Mg5MnPt6 (Immm)

The starting structure is a calculated one from the Alexandria database (agm006071718).

We optimised the atoms and lattice with plane-wave r2SCAN in our DFT code, keeping the symmetry. For comparison we relaxed it with the hybrid HSE06 (our DFT code), PBEsol (our DFT code) and the machine-learned potential SevenNet-0.

Computing times, on virtual CPUs of a shared AMD EPYC server
Method | k-points | One run
r2SCAN (our DFT code) | 7×7×7 | 2.2 min on 2 CPUs
PBEsol (our DFT code) | 7×7×7 | 2 min on 1 CPU
r2SCAN+rVV10 (our DFT code) | 7×7×7 | 78 s on 2 CPUs
v2-sregTM (VASP) | 7×7×7 | not given
HSE06 (our DFT code) | 7×7×7 | 69 s on 16 CPUs
HSE12 (our DFT code) | 7×7×7 | 75 s on 16 CPUs
SevenNet-0 | n/a | under 1 s on 1 CPU
PBEsol+DMFT (w2dynamics) | 8×8×8 | not given
One run is the wall time to compute the 12-atom cell from scratch, at fixed geometry with those k-points, plus any analysis of its bands, orbitals and charges, which differs between methods. DMFT's k-points and times are for primitive cells, which can have fewer atoms, and one run covers its bands and all the iterations of its loop.

The formation energy's elemental references include antiferromagnetic fcc Mn. HSE06 tends to make a metal's bands too wide and its moments too large, so a GGA is often nearer to measurement. The density of states is a broadened average over interpolated bands, and can be 20% or more from the value at the Fermi level itself. Bulk Mg5MnPt6 was computed with parallel spins. At its relaxed geometry under PBEsol, the lower of two antiparallel starts ends about 20 meV per magnetic atom lower, so the moment, gap and stability given are not the ground state's.

Property | r2SCAN | HSE06 | PBEsol | SevenNet-0
Formation energy (eV/atom) | −0.876 | −0.956 | −0.728 | −0.759
Spin moment per atom (μB) | 0.38 | 0.39 | 0.36 | n/a
Volume per atom (Å³) | 15.37 | 15.45 | 15.15 | 15.69
Bulk modulus (GPa) | 143 | n/a | 145 | 140
Density of states within 0.4 eV of E_F (states/eV per atom) | 0.23 | 0.19 | 0.27 | n/a
Shear modulus (GPa) | 66 | n/a | 68 | 42

It has no band gap in r2SCAN. It has none in HSE06 or HSE12 either. Dynamical mean-field theory (PBEsol+DMFT in w2dynamics; U = 6 eV and J = 0.76 eV on Mn d) describes the paramagnet at 600 K. Such results depend on U and J. The paramagnet is a bad metal, in which d electrons of Mn scatter too strongly to form quasiparticles, so it has no mass enhancement. It has unscreened d moments of up to 4.0 μB.

At 0 K, PBEsol finds no imaginary vibration at the zone centre.

The crystal is orthorhombic (Immm). Its primitive cell in extended XYZ format, in Å:
12
Lattice="-4.1874 0 0 0 7.0091 0 2.0937 -3.5046 -6.2822" pbc="T T T"
Mg 0 0 0
Mg -2.094 3.505 -2.092
Mg 0 0 -4.19
Mg 0 3.505 -4.195
Mg -2.094 0 -2.087
Mn 0 3.505 0
Pt -2.094 5.232 0
Pt -2.094 1.777 0
Pt -2.094 -1.739 -4.198
Pt 0 5.244 -2.084
Pt -2.094 1.739 -4.198
Pt 0 1.765 -2.084